Relaxed structures: SiGe

A uniaxial stress strained SiGe along [100]. Positive strain is tensile. Indices refer to the conventional cell of the ordered crystal (Cm). The atoms and the rest of the lattice relaxed, so that the only stress is the imposed one.

SiGe (Cm), relaxed in PBEsol (GPAW):
{"group": "Cm", "cell": {"a": 10.933, "b": 3.919, "c": 12.937, "beta": 90.51}, "sites": [["Ge", "2a", 0.0727, 0.5, 0.8429], ["Ge", "2a", 0.241, 0, 0.441], ["Ge", "2a", 0.2554, 0.5, 0.5556], ["Ge", "2a", 0.4305, 0, 0.3388], ["Ge", "2a", 0.4684, 0.5, 0.9119], ["Ge", "2a", 0.4737, 0.5, 0.5908], ["Si", "2a", 0.027, 0, 0.4085], ["Si", "2a", 0.0308, 0, 0.0929], ["Si", "2a", 0.0723, 0.5, 0.6578], ["Si", "2a", 0.2424, 0, 0.0561], ["Si", "2a", 0.2549, 0.5, 0.9509], ["Si", "2a", 0.4309, 0, 0.1529]]}

SiGe (Cm), -3% uniaxial strain along [100], relaxed in PBEsol (GPAW):
{"group": "Cm", "cell": {"a": 10.605, "b": 3.943, "c": 13.038, "beta": 90.52}, "sites": [["Ge", "2a", 0.0712, 0.5, 0.8421], ["Ge", "2a", 0.2428, 0, 0.4419], ["Ge", "2a", 0.2537, 0.5, 0.5543], ["Ge", "2a", 0.4327, 0, 0.3378], ["Ge", "2a", 0.469, 0.5, 0.9118], ["Ge", "2a", 0.4743, 0.5, 0.5909], ["Si", "2a", 0.0262, 0, 0.4088], ["Si", "2a", 0.0302, 0, 0.0927], ["Si", "2a", 0.0706, 0.5, 0.6587], ["Si", "2a", 0.2437, 0, 0.0551], ["Si", "2a", 0.2533, 0.5, 0.9521], ["Si", "2a", 0.4325, 0, 0.1537]]}

SiGe (Cm), -1.5% uniaxial strain along [100], relaxed in PBEsol (GPAW):
{"group": "Cm", "cell": {"a": 10.769, "b": 3.93, "c": 12.985, "beta": 90.51}, "sites": [["Ge", "2a", 0.072, 0.5, 0.8425], ["Ge", "2a", 0.2418, 0, 0.4414], ["Ge", "2a", 0.2546, 0.5, 0.5549], ["Ge", "2a", 0.4315, 0, 0.3383], ["Ge", "2a", 0.4687, 0.5, 0.9119], ["Ge", "2a", 0.474, 0.5, 0.5908], ["Si", "2a", 0.0266, 0, 0.4087], ["Si", "2a", 0.0306, 0, 0.0928], ["Si", "2a", 0.0714, 0.5, 0.6582], ["Si", "2a", 0.243, 0, 0.0556], ["Si", "2a", 0.2542, 0.5, 0.9515], ["Si", "2a", 0.4316, 0, 0.1533]]}

SiGe (Cm), +1.5% uniaxial strain along [100], relaxed in PBEsol (GPAW):
{"group": "Cm", "cell": {"a": 11.097, "b": 3.909, "c": 12.892, "beta": 90.51}, "sites": [["Ge", "2a", 0.0733, 0.5, 0.8434], ["Ge", "2a", 0.2402, 0, 0.4406], ["Ge", "2a", 0.2561, 0.5, 0.5561], ["Ge", "2a", 0.4297, 0, 0.3392], ["Ge", "2a", 0.4683, 0.5, 0.9118], ["Ge", "2a", 0.4735, 0.5, 0.5908], ["Si", "2a", 0.0272, 0, 0.4084], ["Si", "2a", 0.0311, 0, 0.093], ["Si", "2a", 0.0729, 0.5, 0.6573], ["Si", "2a", 0.242, 0, 0.0565], ["Si", "2a", 0.2555, 0.5, 0.9504], ["Si", "2a", 0.4303, 0, 0.1525]]}

SiGe (Cm), +3% uniaxial strain along [100], relaxed in PBEsol (GPAW):
{"group": "Cm", "cell": {"a": 11.261, "b": 3.9, "c": 12.851, "beta": 90.5}, "sites": [["Ge", "2a", 0.0738, 0.5, 0.8437], ["Ge", "2a", 0.2396, 0, 0.4402], ["Ge", "2a", 0.2566, 0.5, 0.5566], ["Ge", "2a", 0.429, 0, 0.3396], ["Ge", "2a", 0.4681, 0.5, 0.9118], ["Ge", "2a", 0.4733, 0.5, 0.5908], ["Si", "2a", 0.0275, 0, 0.4082], ["Si", "2a", 0.0312, 0, 0.0931], ["Si", "2a", 0.0735, 0.5, 0.657], ["Si", "2a", 0.2416, 0, 0.0569], ["Si", "2a", 0.256, 0.5, 0.9499], ["Si", "2a", 0.4298, 0, 0.1522]]}

SiGe (Cm), +3% uniaxial strain along [100], other dimensions held, relaxed in PBEsol (GPAW):
{"group": "Cm", "cell": {"a": 11.261, "b": 3.919, "c": 12.937, "beta": 90.53}, "sites": [["Ge", "2a", 0.0735, 0.5, 0.8437], ["Ge", "2a", 0.2398, 0, 0.4407], ["Ge", "2a", 0.2565, 0.5, 0.5563], ["Ge", "2a", 0.4292, 0, 0.3396], ["Ge", "2a", 0.4682, 0.5, 0.9121], ["Ge", "2a", 0.4736, 0.5, 0.5905], ["Si", "2a", 0.0273, 0, 0.4085], ["Si", "2a", 0.0309, 0, 0.0927], ["Si", "2a", 0.0734, 0.5, 0.657], ["Si", "2a", 0.2416, 0, 0.0565], ["Si", "2a", 0.2558, 0.5, 0.9502], ["Si", "2a", 0.43, 0, 0.1523]]}
